Relaxed structures: HfTiSi2C4

Biaxial strain was applied to HfTiSi2C4 in the (0001) plane. Positive strain is tensile. The atoms and the rest of the lattice relaxed, so that the only stress is the imposed one.

HfTiSi2C4 (P3m1), relaxed in PBE (GPAW):
{"group": "P3m1", "cell": {"a": 3.257, "c": 10.969}, "sites": [["C", "1a", 0, 0, 0.2534], ["C", "1b", "1/3", "2/3", 0.4784], ["C", "1b", "1/3", "2/3", 0.9954], ["C", "1c", "2/3", "1/3", 0.7676], ["Hf", "1c", "2/3", "1/3", 0.5639], ["Si", "1b", "1/3", "2/3", 0.3048], ["Si", "1b", "1/3", "2/3", 0.8207], ["Ti", "1a", 0, 0, 0.0638]]}

HfTiSi2C4 (P3m1), -3% biaxial strain in the (0001) plane, relaxed in PBE (GPAW):
{"group": "P3m1", "cell": {"a": 3.159, "c": 11.142}, "sites": [["C", "1a", 0, 0, 0.2536], ["C", "1b", "1/3", "2/3", 0.4763], ["C", "1b", "1/3", "2/3", 0.9928], ["C", "1c", "2/3", "1/3", 0.7677], ["Hf", "1c", "2/3", "1/3", 0.5661], ["Si", "1b", "1/3", "2/3", 0.3053], ["Si", "1b", "1/3", "2/3", 0.8206], ["Ti", "1a", 0, 0, 0.0657]]}

HfTiSi2C4 (P3m1), -1.5% biaxial strain in the (0001) plane, relaxed in PBE (GPAW):
{"group": "P3m1", "cell": {"a": 3.207, "c": 11.057}, "sites": [["C", "1a", 0, 0, 0.2535], ["C", "1b", "1/3", "2/3", 0.4773], ["C", "1b", "1/3", "2/3", 0.9941], ["C", "1c", "2/3", "1/3", 0.7677], ["Hf", "1c", "2/3", "1/3", 0.5651], ["Si", "1b", "1/3", "2/3", 0.305], ["Si", "1b", "1/3", "2/3", 0.8206], ["Ti", "1a", 0, 0, 0.0648]]}

HfTiSi2C4 (P3m1), +1.5% biaxial strain in the (0001) plane, relaxed in PBE (GPAW):
{"group": "P3m1", "cell": {"a": 3.305, "c": 10.883}, "sites": [["C", "1a", 0, 0, 0.2532], ["C", "1b", "1/3", "2/3", 0.4796], ["C", "1b", "1/3", "2/3", 0.9967], ["C", "1c", "2/3", "1/3", 0.7674], ["Hf", "1c", "2/3", "1/3", 0.5628], ["Si", "1b", "1/3", "2/3", 0.3046], ["Si", "1b", "1/3", "2/3", 0.8209], ["Ti", "1a", 0, 0, 0.0628]]}

HfTiSi2C4 (P3m1), +3% biaxial strain in the (0001) plane, relaxed in PBE (GPAW):
{"group": "P3m1", "cell": {"a": 3.354, "c": 10.795}, "sites": [["C", "1a", 0, 0, 0.2529], ["C", "1b", "1/3", "2/3", 0.4808], ["C", "1b", "1/3", "2/3", 0.9981], ["C", "1c", "2/3", "1/3", 0.7672], ["Hf", "1c", "2/3", "1/3", 0.5616], ["Si", "1b", "1/3", "2/3", 0.3046], ["Si", "1b", "1/3", "2/3", 0.8211], ["Ti", "1a", 0, 0, 0.0618]]}

HfTiSi2C4 (P3m1), +3% biaxial strain in the (0001) plane, other dimensions held, relaxed in PBE (GPAW):
{"group": "P3m1", "cell": {"a": 3.354, "c": 10.962}, "sites": [["C", "1a", 0, 0, 0.2529], ["C", "1b", "1/3", "2/3", 0.4806], ["C", "1b", "1/3", "2/3", 0.9972], ["C", "1c", "2/3", "1/3", 0.7667], ["Hf", "1c", "2/3", "1/3", 0.5619], ["Si", "1b", "1/3", "2/3", 0.3054], ["Si", "1b", "1/3", "2/3", 0.8211], ["Ti", "1a", 0, 0, 0.0623]]}
